Relaxed structures: Y5RuCu4

Films of Y5RuCu4 with (110) faces were cut to different thicknesses. Each has the bulk's composition, and bare surfaces. The in-plane lattice was held at the bulk's, and all atoms relaxed.

The (110) surface of Y5RuCu4 (P4/mmm), 4.8 Å film, relaxed in r2SCAN:
20
Lattice="17.2487 0 0 0 4.8792 0 0 0 15.4122" pbc="T T F"
Y 0 2.44 6.408
Y 3.49 2.44 6.429
Y 7.044 2.44 6.436
Y 10.204 2.44 6.436
Y 13.759 2.44 6.429
Ru 8.624 0 6.763
Cu 1.728 0 6.89
Cu 5.226 0 6.89
Cu 12.022 0 6.89
Cu 15.521 0 6.89
Cu 1.728 2.44 8.522
Cu 5.226 2.44 8.522
Cu 12.022 2.44 8.522
Cu 15.521 2.44 8.522
Ru 8.624 2.44 8.649
Y 0 0 9.004
Y 3.49 0 8.984
Y 7.044 0 8.976
Y 10.204 0 8.976
Y 13.759 0 8.984

The (110) surface of Y5RuCu4 (P4/mmm), 4.8 Å film, relaxed in PBEsol:
20
Lattice="17.064 0 0 0 4.8245 0 0 0 15.4122" pbc="T T F"
Y 0 2.412 6.417
Y 3.465 2.412 6.433
Y 6.964 2.412 6.435
Y 10.1 2.412 6.435
Y 13.599 2.412 6.433
Ru 8.532 0 6.785
Cu 1.717 0 6.907
Cu 5.176 0 6.893
Cu 11.888 0 6.893
Cu 15.347 0 6.907
Cu 1.717 2.412 8.505
Cu 5.176 2.412 8.52
Cu 11.888 2.412 8.52
Cu 15.347 2.412 8.505
Ru 8.532 2.412 8.627
Y 0 0 8.995
Y 3.465 0 8.979
Y 6.964 0 8.977
Y 10.1 0 8.977
Y 13.599 0 8.979

The (110) surface of Y5RuCu4 (P4/mmm), 7.2 Å film, relaxed in r2SCAN:
30
Lattice="17.2487 0 0 0 4.8792 0 0 0 17.8244" pbc="T T F"
Y 0 2.44 6.449
Y 3.484 2.44 6.482
Y 7.007 2.44 6.457
Y 10.241 2.44 6.457
Y 13.765 2.44 6.482
Cu 1.738 0 6.705
Cu 5.246 0 6.679
Ru 8.624 0 6.691
Cu 12.002 0 6.679
Cu 15.51 0 6.705
Y 0 0 8.912
Y 3.496 0 8.912
Y 6.994 0 8.912
Y 10.255 0 8.912
Y 13.753 0 8.912
Cu 1.68 2.44 8.912
Cu 5.206 2.44 8.912
Ru 8.624 2.44 8.912
Cu 12.043 2.44 8.912
Cu 15.569 2.44 8.912
Cu 1.738 0 11.119
Cu 5.246 0 11.145
Ru 8.624 0 11.133
Cu 12.002 0 11.145
Cu 15.51 0 11.119
Y 3.484 2.44 11.343
Y 13.765 2.44 11.343
Y 0 2.44 11.375
Y 7.007 2.44 11.367
Y 10.241 2.44 11.367

The (110) surface of Y5RuCu4 (P4/mmm), 7.2 Å film, relaxed in PBEsol:
30
Lattice="17.064 0 0 0 4.8245 0 0 0 17.8244" pbc="T T F"
Y 0 2.412 6.476
Y 3.451 2.412 6.498
Y 6.932 2.412 6.475
Y 10.132 2.412 6.475
Y 13.613 2.412 6.498
Cu 1.721 0 6.733
Cu 5.188 0 6.698
Ru 8.532 0 6.722
Cu 11.876 0 6.698
Cu 15.343 0 6.733
Y 0 0 8.912
Y 3.463 0 8.912
Y 6.915 0 8.912
Y 10.149 0 8.912
Y 13.601 0 8.912
Cu 1.669 2.412 8.912
Cu 5.147 2.412 8.912
Ru 8.532 2.412 8.912
Cu 11.917 2.412 8.912
Cu 15.395 2.412 8.912
Cu 1.721 0 11.091
Cu 5.188 0 11.126
Ru 8.532 0 11.102
Cu 11.876 0 11.126
Cu 15.343 0 11.091
Y 0 2.412 11.349
Y 3.451 2.412 11.326
Y 6.932 2.412 11.35
Y 10.132 2.412 11.35
Y 13.613 2.412 11.326
